Relaxed structures: GaBN2

In GaBN2, every Ga atom was replaced by Al, Sc or In. Each began in the structure of GaBN2, and the atoms and the lattice relaxed within its symmetry.

GaBN2 (P3m1), relaxed in WC (GPAW):
{"group": "P3m1", "cell": {"a": 2.903, "c": 4.839}, "sites": [["B", "1a", 0, 0, 0.4848], ["Ga", "1b", "1/3", "2/3", 0.9963], ["N", "1a", 0, 0, 0.1764], ["N", "1b", "1/3", "2/3", 0.5924]]}

GaBN2 (P3m1), relaxed in AM05 (SIESTA):
{"group": "P3m1", "cell": {"a": 2.88, "c": 4.806}, "sites": [["B", "1a", 0, 0, 0.4867], ["Ga", "1b", "1/3", "2/3", 0.9973], ["N", "1a", 0, 0, 0.1714], ["N", "1b", "1/3", "2/3", 0.5946]]}

AlBN2 (P3m1), relaxed in SCAN (GPAW):
{"group": "P3m1", "cell": {"a": 2.855, "c": 4.648}, "sites": [["Al", "1b", "1/3", "2/3", 0.0054], ["B", "1a", 0, 0, 0.485], ["N", "1a", 0, 0, 0.1593], ["N", "1b", "1/3", "2/3", 0.6004]]}

ScBN2 (P3m1), unstable to distortion according to a learned potential, relaxed in SCAN (GPAW):
{"group": "P3m1", "cell": {"a": 3.078, "c": 4.935}, "sites": [["B", "1a", 0, 0, 0.4785], ["N", "1a", 0, 0, 0.1823], ["N", "1b", "1/3", "2/3", 0.581], ["Sc", "1b", "1/3", "2/3", 0.0082]]}

ScBN2 (P3m1), unstable to distortion according to a learned potential, relaxed in AM05 (SIESTA):
{"group": "P3m1", "cell": {"a": 3.042, "c": 4.987}, "sites": [["B", "1a", 0, 0, 0.4816], ["N", "1a", 0, 0, 0.1829], ["N", "1b", "1/3", "2/3", 0.581], ["Sc", "1b", "1/3", "2/3", 0.0045]]}

InBN2 (P3m1), unstable to distortion according to a learned potential, relaxed in SCAN (GPAW):
{"group": "P3m1", "cell": {"a": 3.052, "c": 5.169}, "sites": [["B", "1a", 0, 0, 0.4775], ["In", "1b", "1/3", "2/3", 0.9914], ["N", "1a", 0, 0, 0.1978], ["N", "1b", "1/3", "2/3", 0.5834]]}

InBN2 (P3m1), unstable to distortion according to a learned potential, relaxed in AM05 (SIESTA):
{"group": "P3m1", "cell": {"a": 3.051, "c": 5.223}, "sites": [["B", "1a", 0, 0, 0.4805], ["In", "1b", "1/3", "2/3", 0.9894], ["N", "1a", 0, 0, 0.1987], ["N", "1b", "1/3", "2/3", 0.5814]]}

InBN2 (P3m1), held on the lattice of GaBN2, relaxed in WC (GPAW):
{"group": "P3m1", "cell": {"a": 2.903, "c": 4.839}, "sites": [["B", "1a", 0, 0, 0.4881], ["In", "1b", "1/3", "2/3", 0.9857], ["N", "1a", 0, 0, 0.1988], ["N", "1b", "1/3", "2/3", 0.5774]]}

InBN2 (P3m1), held on the lattice of GaBN2, relaxed in SCAN (GPAW):
{"group": "P3m1", "cell": {"a": 2.906, "c": 4.818}, "sites": [["B", "1a", 0, 0, 0.4871], ["In", "1b", "1/3", "2/3", 0.9867], ["N", "1a", 0, 0, 0.198], ["N", "1b", "1/3", "2/3", 0.5783]]}

InBN2 (P3m1), held on the lattice of GaBN2, relaxed in AM05 (SIESTA):
{"group": "P3m1", "cell": {"a": 2.88, "c": 4.806}, "sites": [["B", "1a", 0, 0, 0.491], ["In", "1b", "1/3", "2/3", 0.9841], ["N", "1a", 0, 0, 0.1993], ["N", "1b", "1/3", "2/3", 0.5757]]}
